Relaxed structures: Ba2Cd2Au4ZnAg

In Ba2Cd2Au4ZnAg, every Ag atom was replaced by Li, Cu or Hg. Each began in the structure of Ba2Cd2Au4ZnAg, and the atoms and the lattice relaxed within its symmetry.

Ba2Cd2Au4ZnAg (C222), relaxed in r2SCAN:
{"group": "C222", "cell": {"a": 6.336, "b": 12.383, "c": 6.295}, "sites": [["Ag", "2b", 0, 0.5, 0], ["Au", "8l", 0.236, 0.1364, 0.2651], ["Ba", "4k", 0.25, 0.25, 0.7579], ["Cd", "2a", 0, 0, 0], ["Cd", "2c", 0, 0.5, 0.5], ["Zn", "2d", 0, 0, 0.5]]}

Ba2Cd2Au4ZnAg (C222), relaxed in r2SCAN+SOC:
{"group": "C222", "cell": {"a": 6.334, "b": 12.286, "c": 6.298}, "sites": [["Ag", "2b", 0, 0.5, 0], ["Au", "8l", 0.2361, 0.1365, 0.265], ["Ba", "4k", 0.25, 0.25, 0.7578], ["Cd", "2a", 0, 0, 0], ["Cd", "2c", 0, 0.5, 0.5], ["Zn", "2d", 0, 0, 0.5]]}

Ba2Cd2Au4LiZn (C222), relaxed in PBEsol:
{"group": "C222", "cell": {"a": 6.181, "b": 12.429, "c": 6.175}, "sites": [["Au", "8l", 0.2408, 0.1373, 0.2589], ["Ba", "4k", 0.25, 0.25, 0.7554], ["Cd", "2a", 0, 0, 0], ["Cd", "2c", 0, 0.5, 0.5], ["Li", "2b", 0, 0.5, 0], ["Zn", "2d", 0, 0, 0.5]]}

Ba2Cd2Au4LiZn (C222), relaxed in r2SCAN+SOC:
{"group": "C222", "cell": {"a": 6.297, "b": 12.351, "c": 6.29}, "sites": [["Au", "8l", 0.2407, 0.1356, 0.2593], ["Ba", "4k", 0.25, 0.25, 0.7556], ["Cd", "2a", 0, 0, 0], ["Cd", "2c", 0, 0.5, 0.5], ["Li", "2b", 0, 0.5, 0], ["Zn", "2d", 0, 0, 0.5]]}

Ba2Cd2Au4LiZn (C222), relaxed in HSE06:
{"group": "C222", "cell": {"a": 6.316, "b": 12.636, "c": 6.303}, "sites": [["Au", "8l", 0.2422, 0.1368, 0.2571], ["Ba", "4k", 0.25, 0.25, 0.7545], ["Cd", "2a", 0, 0, 0], ["Cd", "2c", 0, 0.5, 0.5], ["Li", "2b", 0, 0.5, 0], ["Zn", "2d", 0, 0, 0.5]]}

Ba2Cd2Au4LiZn (C222), relaxed in HISS:
{"group": "C222", "cell": {"a": 6.319, "b": 12.63, "c": 6.296}, "sites": [["Au", "8l", 0.241, 0.1367, 0.2585], ["Ba", "4k", 0.25, 0.25, 0.7549], ["Cd", "2a", 0, 0, 0], ["Cd", "2c", 0, 0.5, 0.5], ["Li", "2b", 0, 0.5, 0], ["Zn", "2d", 0, 0, 0.5]]}

Ba2Cd2Au4ZnCu (C222), relaxed in PBEsol:
{"group": "C222", "cell": {"a": 6.17, "b": 12.184, "c": 6.162}, "sites": [["Au", "8l", 0.2496, 0.3644, 0.2493], ["Ba", "4k", 0.25, 0.25, 0.7512], ["Cd", "2a", 0, 0, 0], ["Cd", "2c", 0, 0.5, 0.5], ["Cu", "2b", 0, 0.5, 0], ["Zn", "2d", 0, 0, 0.5]]}

Ba2Cd2Au4ZnCu (C222), relaxed in r2SCAN+SOC:
{"group": "C222", "cell": {"a": 6.27, "b": 12.176, "c": 6.256}, "sites": [["Au", "8l", 0.2494, 0.1341, 0.2503], ["Ba", "4k", 0.25, 0.25, 0.7515], ["Cd", "2a", 0, 0, 0], ["Cd", "2c", 0, 0.5, 0.5], ["Cu", "2b", 0, 0.5, 0], ["Zn", "2d", 0, 0, 0.5]]}

Ba2Cd2Au4ZnCu (C222), relaxed in HSE06:
{"group": "C222", "cell": {"a": 6.302, "b": 12.439, "c": 6.285}, "sites": [["Au", "8l", 0.2479, 0.1357, 0.2518], ["Ba", "4k", 0.25, 0.25, 0.7525], ["Cd", "2a", 0, 0, 0], ["Cd", "2c", 0, 0.5, 0.5], ["Cu", "2b", 0, 0.5, 0], ["Zn", "2d", 0, 0, 0.5]]}

Ba2Cd2Au4ZnCu (C222), relaxed in HISS:
{"group": "C222", "cell": {"a": 6.298, "b": 12.432, "c": 6.282}, "sites": [["Au", "8l", 0.2471, 0.1355, 0.2528], ["Ba", "4k", 0.25, 0.25, 0.753], ["Cd", "2a", 0, 0, 0], ["Cd", "2c", 0, 0.5, 0.5], ["Cu", "2b", 0, 0.5, 0], ["Zn", "2d", 0, 0, 0.5]]}

Ba2Cd2Au4ZnHg (C222), relaxed in PBEsol:
{"group": "C222", "cell": {"a": 6.321, "b": 12.199, "c": 6.289}, "sites": [["Au", "8l", 0.2316, 0.1371, 0.2698], ["Ba", "4k", 0.25, 0.25, 0.7584], ["Cd", "2a", 0, 0, 0], ["Cd", "2c", 0, 0.5, 0.5], ["Hg", "2b", 0, 0.5, 0], ["Zn", "2d", 0, 0, 0.5]]}

Ba2Cd2Au4ZnHg (C222), relaxed in r2SCAN+SOC:
{"group": "C222", "cell": {"a": 6.434, "b": 12.141, "c": 6.394}, "sites": [["Au", "8l", 0.2314, 0.1358, 0.2701], ["Ba", "4k", 0.25, 0.25, 0.7579], ["Cd", "2a", 0, 0, 0], ["Cd", "2c", 0, 0.5, 0.5], ["Hg", "2b", 0, 0.5, 0], ["Zn", "2d", 0, 0, 0.5]]}

Ba2Cd2Au4ZnHg (C222), relaxed in HSE06:
{"group": "C222", "cell": {"a": 6.474, "b": 12.367, "c": 6.425}, "sites": [["Au", "8l", 0.2324, 0.1367, 0.2686], ["Ba", "4k", 0.25, 0.25, 0.7567], ["Cd", "2a", 0, 0, 0], ["Cd", "2c", 0, 0.5, 0.5], ["Hg", "2b", 0, 0.5, 0], ["Zn", "2d", 0, 0, 0.5]]}

Ba2Cd2Au4ZnHg (C222), relaxed in HISS:
{"group": "C222", "cell": {"a": 6.468, "b": 12.354, "c": 6.412}, "sites": [["Au", "8l", 0.233, 0.1364, 0.2681], ["Ba", "4k", 0.25, 0.25, 0.7568], ["Cd", "2a", 0, 0, 0], ["Cd", "2c", 0, 0.5, 0.5], ["Hg", "2b", 0, 0.5, 0], ["Zn", "2d", 0, 0, 0.5]]}

Ba2Cd2Au4ZnCu (C222), held on the lattice of Ba2Cd2Au4ZnAg, relaxed in r2SCAN:
{"group": "C222", "cell": {"a": 6.336, "b": 12.382, "c": 6.295}, "sites": [["Au", "8l", 0.2495, 0.1335, 0.2501], ["Ba", "4k", 0.25, 0.25, 0.7517], ["Cd", "2a", 0, 0, 0], ["Cd", "2c", 0, 0.5, 0.5], ["Cu", "2b", 0, 0.5, 0], ["Zn", "2d", 0, 0, 0.5]]}

Ba2Cd2Au4ZnCu (C222), held on the lattice of Ba2Cd2Au4ZnAg, relaxed in PBEsol:
{"group": "C222", "cell": {"a": 6.227, "b": 12.301, "c": 6.2}, "sites": [["Au", "8l", 0.2496, 0.3647, 0.2492], ["Ba", "4k", 0.25, 0.25, 0.7512], ["Cd", "2a", 0, 0, 0], ["Cd", "2c", 0, 0.5, 0.5], ["Cu", "2b", 0, 0.5, 0], ["Zn", "2d", 0, 0, 0.5]]}

Ba2Cd2Au4ZnCu (C222), held on the lattice of Ba2Cd2Au4ZnAg, relaxed in r2SCAN+SOC:
{"group": "C222", "cell": {"a": 6.334, "b": 12.286, "c": 6.298}, "sites": [["Au", "8l", 0.2493, 0.1336, 0.2504], ["Ba", "4k", 0.25, 0.25, 0.7516], ["Cd", "2a", 0, 0, 0], ["Cd", "2c", 0, 0.5, 0.5], ["Cu", "2b", 0, 0.5, 0], ["Zn", "2d", 0, 0, 0.5]]}

Ba2Cd2Au4ZnCu (C222), held on the lattice of Ba2Cd2Au4ZnAg, relaxed in HSE06:
{"group": "C222", "cell": {"a": 6.363, "b": 12.534, "c": 6.327}, "sites": [["Au", "8l", 0.2477, 0.1353, 0.252], ["Ba", "4k", 0.25, 0.25, 0.7526], ["Cd", "2a", 0, 0, 0], ["Cd", "2c", 0, 0.5, 0.5], ["Cu", "2b", 0, 0.5, 0], ["Zn", "2d", 0, 0, 0.5]]}

Ba2Cd2Au4ZnCu (C222), held on the lattice of Ba2Cd2Au4ZnAg, relaxed in HISS:
{"group": "C222", "cell": {"a": 6.358, "b": 12.527, "c": 6.322}, "sites": [["Au", "8l", 0.2468, 0.1352, 0.253], ["Ba", "4k", 0.25, 0.25, 0.7531], ["Cd", "2a", 0, 0, 0], ["Cd", "2c", 0, 0.5, 0.5], ["Cu", "2b", 0, 0.5, 0], ["Zn", "2d", 0, 0, 0.5]]}
